Cubic CeCuBi from first principles

CeCuBi was built from DyPdBi (F-43m) by replacing Dy by Ce, then replacing Pd by Cu.

GPAW relaxed the cell in PBE, with GPAW's PBE PAW data sets, plane waves to 550 eV, Gaussian smearing of 0.1 eV. A copy was also relaxed with the machine-learned potential PET-OMat-S, r2SCAN (GPAW) and PBEsol (VASP).

Computing times, on virtual CPUs of a shared server
Method | k-points | One run
PBE (GPAW) | 9×9×9 | 96 s on 4 CPUs
PBEsol (VASP) | 9×9×9 | not given
r2SCAN (GPAW) | 9×9×9 | 3.2 min on 8 CPUs
r2SCAN (VASP) | 9×9×9 | not given
PET-OMat-S | n/a | under 1 s on 1 CPU
One run is the wall time to compute the 3-atom cell from scratch, at fixed geometry with those k-points, plus any analysis of its bands, orbitals and charges, which differs between methods.

The density of states is a broadened average over interpolated bands, and can be 20% or more from the value at the Fermi level itself. The orbitals' densities at the program's own Fermi level add up to more than the PBE density of states. Two such values in three are over 10% too low, and some by half. The Fermi velocity is from interpolated bands, which at times puts it 10 to 20% too low. Bulk CeCuBi was computed with parallel spins. At its relaxed geometry under PBE, one antiparallel start ends within 15 meV per magnetic atom, so the true order is left open.

Property | PBE | PET-OMat-S | r2SCAN | PBEsol
Formation energy (eV/atom) | −0.402 | −0.402 | n/a | n/a
Spin moment per atom (μB) | 0.28 | n/a | 0.35 | 0.06
Volume per atom (Å³) | 25.72 | 25.94 | 25.30 | n/a
Bulk modulus (GPa) | n/a | 63 | n/a | n/a
Density of states at E_F (states/eV per atom) | 2.83 | n/a | 2.58 | 2.32
Mean Fermi velocity (10⁵ m/s) | 0.9 | n/a | 1.0 | 1.0

It has no band gap in PBE, and the states at the Fermi level are mainly Ce f. In VASP, PBE gives a density of states at E_F of 2.56 states/eV per atom. r2SCAN in the program VASP disagrees on the density of states at E_F, giving 0.88 states/eV per atom. Local-orbital PBE in the program PySCF has no result, as it failed a test of convergence.

At 0 K, PET-OMat-S finds no imaginary vibration in a supercell of 24 atoms.

The crystal is cubic (F-43m). Its primitive cell in POSCAR format:
CeCuBi
1.0
0 3.3792 3.3792
3.3792 0 3.3792
3.3792 3.3792 0
Cu Ce Bi
1 1 1
Direct
0.75 0.75 0.75
0.5 0.5 0.5
0 0 0